Relaxed structures: V3C

In V3C, every V atom was replaced by Ti or Nb. Each began in the structure of V3C, and the atoms and the lattice relaxed within its symmetry.

V3C (Cmcm), relaxed in vdW-DF2 (VASP):
{"group": "Cmcm", "cell": {"a": 3.043, "b": 8.659, "c": 6.929}, "sites": [["C", "4c", 0, 0.2412, 0.25], ["V", "4c", 0, 0.046, 0.75], ["V", "8f", 0, 0.3503, 0.557]]}

V3C (Cmcm), relaxed in r2SCAN+D3(BJ)-ATM (our DFT code):
{"group": "Cmcm", "cell": {"a": 2.97, "b": 8.442, "c": 6.782}, "sites": [["C", "4c", 0, 0.2428, 0.25], ["V", "4c", 0, 0.0465, 0.75], ["V", "8f", 0, 0.35, 0.5568]]}

V3C (Cmcm), relaxed in HSE12s (our DFT code):
{"group": "Cmcm", "cell": {"a": 2.954, "b": 8.407, "c": 6.725}, "sites": [["C", "4c", 0, 0.2431, 0.25], ["V", "4c", 0, 0.0448, 0.75], ["V", "8f", 0, 0.3488, 0.5565]]}

Ti3C (Cmcm), relaxed in HSE06 (our DFT code):
{"group": "Cmcm", "cell": {"a": 3.035, "b": 9.705, "c": 7.159}, "sites": [["C", "4c", 0, 0.25, 0.25], ["Ti", "4c", 0, 0.0897, 0.75], ["Ti", "8f", 0, 0.3552, 0.5612]]}

Ti3C (Cmcm), relaxed in HSE12s (our DFT code):
{"group": "Cmcm", "cell": {"a": 3.029, "b": 9.671, "c": 7.17}, "sites": [["C", "4c", 0, 0.2492, 0.25], ["Ti", "4c", 0, 0.0898, 0.75], ["Ti", "8f", 0, 0.3552, 0.5612]]}

Nb3C (Cmcm), relaxed in vdW-DF2 (VASP):
{"group": "Cmcm", "cell": {"a": 3.323, "b": 9.638, "c": 7.712}, "sites": [["C", "4c", 0, 0.2334, 0.25], ["Nb", "4c", 0, 0.047, 0.75], ["Nb", "8f", 0, 0.3514, 0.5588]]}

Nb3C (Cmcm), relaxed in r2SCAN+D3(BJ)-ATM (our DFT code):
{"group": "Cmcm", "cell": {"a": 3.246, "b": 9.373, "c": 7.543}, "sites": [["C", "4c", 0, 0.2373, 0.25], ["Nb", "4c", 0, 0.0474, 0.75], ["Nb", "8f", 0, 0.351, 0.5584]]}

Nb3C (Cmcm), relaxed in HSE06 (our DFT code):
{"group": "Cmcm", "cell": {"a": 3.246, "b": 9.391, "c": 7.495}, "sites": [["C", "4c", 0, 0.2373, 0.25], ["Nb", "4c", 0, 0.0463, 0.75], ["Nb", "8f", 0, 0.3502, 0.5583]]}

Nb3C (Cmcm), relaxed in HSE12s (our DFT code):
{"group": "Cmcm", "cell": {"a": 3.244, "b": 9.38, "c": 7.486}, "sites": [["C", "4c", 0, 0.2365, 0.25], ["Nb", "4c", 0, 0.0465, 0.75], ["Nb", "8f", 0, 0.3502, 0.5583]]}

Nb3C (Cmcm), held on the lattice of V3C, relaxed in r2SCAN (our DFT code):
{"group": "Cmcm", "cell": {"a": 2.979, "b": 8.47, "c": 6.799}, "sites": [["C", "4c", 0, 0.2421, 0.25], ["Nb", "4c", 0, 0.0499, 0.75], ["Nb", "8f", 0, 0.3551, 0.5545]]}

Nb3C (Cmcm), held on the lattice of V3C, relaxed in PBEsol (our DFT code):
{"group": "Cmcm", "cell": {"a": 2.957, "b": 8.405, "c": 6.766}, "sites": [["C", "4c", 0, 0.243, 0.25], ["Nb", "4c", 0, 0.0511, 0.75], ["Nb", "8f", 0, 0.3555, 0.5547]]}

Nb3C (Cmcm), held on the lattice of V3C, relaxed in HSE06 (our DFT code):
{"group": "Cmcm", "cell": {"a": 2.96, "b": 8.431, "c": 6.75}, "sites": [["C", "4c", 0, 0.242, 0.25], ["Nb", "4c", 0, 0.049, 0.75], ["Nb", "8f", 0, 0.3548, 0.5546]]}

Nb3C (Cmcm), held on the lattice of V3C, relaxed in HSE12s (our DFT code):
{"group": "Cmcm", "cell": {"a": 2.954, "b": 8.406, "c": 6.727}, "sites": [["C", "4c", 0, 0.2415, 0.25], ["Nb", "4c", 0, 0.0491, 0.75], ["Nb", "8f", 0, 0.3548, 0.5544]]}
